Crystal record: CdCoO2 (P-4m2)

This crystal was built from CdZnO2 (P-4m2; itself made from ZnO by substitution) by replacing Zn by Co.

VASP relaxed the cell in PBEsol, with PBE PAW potentials (O, Co, Cd), a 520 eV cutoff, Gaussian smearing of 0.1 eV. That geometry also served for r2SCAN (VASP). A copy was also relaxed with the machine-learned potential PET-OMat-S.

Computing times, on virtual CPUs of a shared server
Method | k-points | One run
PBEsol (VASP) | 11×11×7 | 83 s on 1 CPU
r2SCAN (VASP) | 11×11×7 | 5.8 min on 2 CPUs
HSEsol (VASP) | 6×6×4 | 7 min on 16 CPUs
PET-OMat-S | n/a | under 1 s on 1 CPU
One run is the wall time to compute the 4-atom cell from scratch, at fixed geometry with those k-points, plus any analysis of its bands, orbitals and charges, which differs between methods.

The density of states is a broadened average over interpolated bands, and can be 20% or more from the value at the Fermi level itself. PBEsol often misses the gap of magnetic compounds like this one. Bulk CdCoO2 was computed with parallel spins. At its relaxed geometry under PBEsol, the lower of two antiparallel starts ends about 60 meV per magnetic atom lower, so the moment, gap and stability given are not the ground state's.

data_CdCoO2
_symmetry_space_group_name_H-M 'P-4m2'
_symmetry_Int_Tables_number 115
_cell_length_a 3.407
_cell_length_b 3.407
_cell_length_c 4.626
_cell_angle_alpha 90
_cell_angle_beta 90
_cell_angle_gamma 90
loop_
_atom_site_label
_atom_site_fract_x
_atom_site_fract_y
_atom_site_fract_z
O1 0.5 0 0.1979
Co1 0 0 0
Cd1 0.5 0.5 0.5

Property | Method and value
Formation energy (eV/atom) | PBEsol gives −0.780
Spin moment per atom (μB) | PBEsol gives 0.76, r2SCAN gives 0.76
Volume per atom (Å³) | PBEsol gives 13.43, PET-OMat-S gives 14.46
Bulk modulus (GPa) | PBEsol gives 125, PET-OMat-S gives 109
Density of states at E_F (states/eV per atom) | PBEsol gives 0.50, r2SCAN gives 0.17
Shear modulus (GPa) | PBEsol gives 17, PET-OMat-S gives 24

It has no band gap in PBEsol, and the states at the Fermi level are mainly Co d.

At 0 K, PBEsol finds no imaginary vibration at the zone centre.